Relaxed structures: HgTe

Shear strain was applied to HgTe between [11-20] and [0001]. The strain is the decrease of the right angle between them, in hundredths of a radian. Only the atoms relaxed in the strained cells.

HgTe (P3221), relaxed in r2SCAN+D4 (our DFT code):
{"group": "P3_221", "cell": {"a": 4.597, "c": 10.317}, "sites": [["Hg", "3a", 0, 0.3279, "1/3"], ["Te", "3b", 0, 0.4765, "5/6"]]}

HgTe (P3221), relaxed in optB88-vdW (CP2K):
{"group": "P3_221", "cell": {"a": 4.666, "c": 10.543}, "sites": [["Hg", "3a", 0, 0.3372, "1/3"], ["Te", "3b", 0, 0.4644, "5/6"]]}

HgTe (P3221), +1.2% shear strain between [11-20] and [0001], relaxed in HSE06 (our DFT code):
6
Lattice="2.3529 0.0138 4.0754 2.3529 0.0138 -4.0754 0.0636 10.3299 0" pbc="T T T"
Hg 3.118 6.901 -2.822
Te 3.527 1.752 -2.057
Te 1.217 8.626 -2.011
Hg 3.256 0.025 -0.002
Te 2.409 5.159 0.004
Hg 3.102 3.458 2.812

HgTe (P3221), +1.2% shear strain between [11-20] and [0001], relaxed in PBEsol (our DFT code):
6
Lattice="2.2557 0.0135 3.9069 2.2557 0.0135 -3.9069 0.0609 10.156 0" pbc="T T T"
Te 1.082 8.477 -1.785
Te 2.474 5.079 0
Hg 2.967 10.171 -0.007
Hg 0.845 6.777 1.387
Te 1.048 1.706 1.797
Hg 3.076 3.405 2.514

HgTe (P3221), +1.2% shear strain between [11-20] and [0001], relaxed in r2SCAN (our DFT code):
6
Lattice="2.3376 0.0138 4.0488 2.3376 0.0138 -4.0488 0.0631 10.3874 0" pbc="T T T"
Te 3.492 1.761 -2.065
Te 1.195 8.673 -1.975
Hg 3.231 0.024 -0.001
Te 2.421 5.19 0.003
Hg 0.761 6.926 1.246
Hg 3.084 3.478 2.792

HgTe (P3221), +1.2% shear strain between [11-20] and [0001], relaxed in PBEsol+D3(BJ) (VASP):
6
Lattice="2.1974 0.0134 3.806 2.1974 0.0134 -3.806 0.0594 10.0434 0" pbc="T T T"
Te 2.503 5.025 -0.002
Hg 2.907 10.058 -0.008
Hg 0.818 6.701 1.342
Te 0.975 1.686 1.668
Te 3.204 8.395 2.146
Hg 2.987 3.367 2.467

HgTe (P3221), +1.2% shear strain between [11-20] and [0001], relaxed in r2SCAN+D4 (our DFT code):
6
Lattice="2.2987 0.0138 3.9815 2.2987 0.0138 -3.9815 0.0621 10.3182 0" pbc="T T T"
Te 3.406 1.748 -2.079
Te 1.146 8.614 -1.891
Hg 3.09 0.021 -0.003
Te 2.438 5.157 0.004
Hg 0.793 6.882 1.299
Hg 3.075 3.457 2.67

HgTe (P3221), +1.2% shear strain between [11-20] and [0001], relaxed in optB88-vdW (CP2K):
6
Lattice="2.3331 0.0141 4.041 2.3331 0.0141 -4.041 0.063 10.5444 0" pbc="T T T"
Te 3.429 1.785 -2.16
Te 1.135 8.802 -1.871
Hg 3.092 0.018 -0.005
Te 2.531 5.272 0.002
Hg 0.83 7.035 1.359
Hg 3.14 3.534 2.674

HgTe (P3221), +2.4% shear strain between [11-20] and [0001], relaxed in HSE06 (our DFT code):
6
Lattice="2.3529 0.0275 4.0754 2.3529 0.0275 -4.0754 0.1271 10.3299 0" pbc="T T T"
Hg 3.156 6.916 -2.828
Te 3.539 1.781 -2.052
Te 1.27 8.644 -2.004
Hg 3.256 0.05 -0.002
Te 2.44 5.153 0.008
Hg 3.128 3.473 2.802

HgTe (P3221), +2.4% shear strain between [11-20] and [0001], relaxed in PBEsol (our DFT code):
6
Lattice="2.2557 0.0271 3.9069 2.2557 0.0271 -3.9069 0.1219 10.156 0" pbc="T T T"
Te 1.131 8.491 -1.779
Te 2.504 5.079 0.001
Hg 3.026 10.186 -0.013
Hg 0.888 6.783 1.384
Te 1.061 1.718 1.802
Hg 3.094 3.424 2.512

HgTe (P3221), +2.4% shear strain between [11-20] and [0001], relaxed in r2SCAN (our DFT code):
6
Lattice="2.3376 0.0277 4.0488 2.3376 0.0277 -4.0488 0.1263 10.3874 0" pbc="T T T"
Hg 3.139 6.955 -2.806
Te 3.503 1.79 -2.062
Te 1.248 8.69 -1.969
Hg 3.23 0.049 -0.002
Te 2.452 5.185 0.006
Hg 3.107 3.493 2.784

HgTe (P3221), +2.4% shear strain between [11-20] and [0001], relaxed in PBEsol+D3(BJ) (VASP):
6
Lattice="2.1974 0.0268 3.806 2.1974 0.0268 -3.806 0.1187 10.0434 0" pbc="T T T"
Te 2.532 5.027 -0.006
Hg 2.964 10.072 -0.016
Hg 0.865 6.709 1.344
Te 0.988 1.698 1.671
Te 3.251 8.421 2.149
Hg 3 3.387 2.469

HgTe (P3221), +2.4% shear strain between [11-20] and [0001], relaxed in r2SCAN+D4 (our DFT code):
6
Lattice="2.2987 0.0275 3.9815 2.2987 0.0275 -3.9815 0.1242 10.3182 0" pbc="T T T"
Te 3.417 1.776 -2.074
Te 1.198 8.63 -1.885
Hg 3.089 0.041 -0.005
Te 2.468 5.155 0.007
Hg 0.833 6.885 1.295
Hg 3.097 3.474 2.662

HgTe (P3221), +2.4% shear strain between [11-20] and [0001], relaxed in optB88-vdW (CP2K):
6
Lattice="2.3331 0.0281 4.041 2.3331 0.0281 -4.041 0.1261 10.5444 0" pbc="T T T"
Te 3.441 1.813 -2.155
Te 1.186 8.817 -1.865
Hg 3.091 0.037 -0.01
Te 2.562 5.271 0.005
Hg 0.873 7.039 1.357
Hg 3.16 3.552 2.67

HgTe (P3221), +3.6% shear strain between [11-20] and [0001], relaxed in HSE06 (our DFT code):
6
Lattice="2.3529 0.0413 4.0754 2.3529 0.0413 -4.0754 0.1907 10.3299 0" pbc="T T T"
Hg 3.196 6.93 -2.829
Te 3.55 1.81 -2.05
Te 1.324 8.664 -1.997
Hg 3.255 0.073 -0.005
Te 2.471 5.147 0.012
Hg 3.151 3.49 2.793

HgTe (P3221), +3.6% shear strain between [11-20] and [0001], relaxed in PBEsol (our DFT code):
6
Lattice="2.2557 0.0406 3.9069 2.2557 0.0406 -3.9069 0.1828 10.156 0" pbc="T T T"
Te 1.18 8.505 -1.772
Te 2.534 5.08 0.001
Hg 3.085 10.201 -0.02
Hg 0.931 6.789 1.382
Te 1.076 1.73 1.808
Hg 3.112 3.443 2.509

HgTe (P3221), +3.6% shear strain between [11-20] and [0001], relaxed in r2SCAN (our DFT code):
6
Lattice="2.3376 0.0415 4.0488 2.3376 0.0415 -4.0488 0.1894 10.3874 0" pbc="T T T"
Hg 3.177 6.97 -2.809
Te 3.515 1.818 -2.058
Te 1.301 8.708 -1.962
Hg 3.23 0.073 -0.003
Te 2.482 5.181 0.01
Hg 3.131 3.509 2.774

HgTe (P3221), +3.6% shear strain between [11-20] and [0001], relaxed in PBEsol+D3(BJ) (VASP):
6
Lattice="2.1974 0.0402 3.806 2.1974 0.0402 -3.806 0.1781 10.0434 0" pbc="T T T"
Te 2.561 5.029 -0.009
Hg 3.022 10.086 -0.024
Hg 0.911 6.716 1.346
Te 1.002 1.709 1.674
Te 3.298 8.447 2.153
Hg 3.014 3.406 2.471

HgTe (P3221), +3.6% shear strain between [11-20] and [0001], relaxed in r2SCAN+D4 (our DFT code):
6
Lattice="2.2987 0.0413 3.9815 2.2987 0.0413 -3.9815 0.1863 10.3182 0" pbc="T T T"
Te 3.429 1.803 -2.07
Te 1.25 8.646 -1.878
Hg 3.088 0.062 -0.009
Te 2.498 5.152 0.011
Hg 0.873 6.888 1.293
Hg 3.12 3.491 2.653

HgTe (P3221), +3.6% shear strain between [11-20] and [0001], relaxed in optB88-vdW (CP2K):
6
Lattice="2.3331 0.0422 4.041 2.3331 0.0422 -4.041 0.1891 10.5444 0" pbc="T T T"
Te 3.454 1.84 -2.151
Te 1.239 8.833 -1.859
Hg 3.089 0.055 -0.016
Te 2.593 5.27 0.007
Hg 0.916 7.044 1.354
Hg 3.18 3.571 2.665
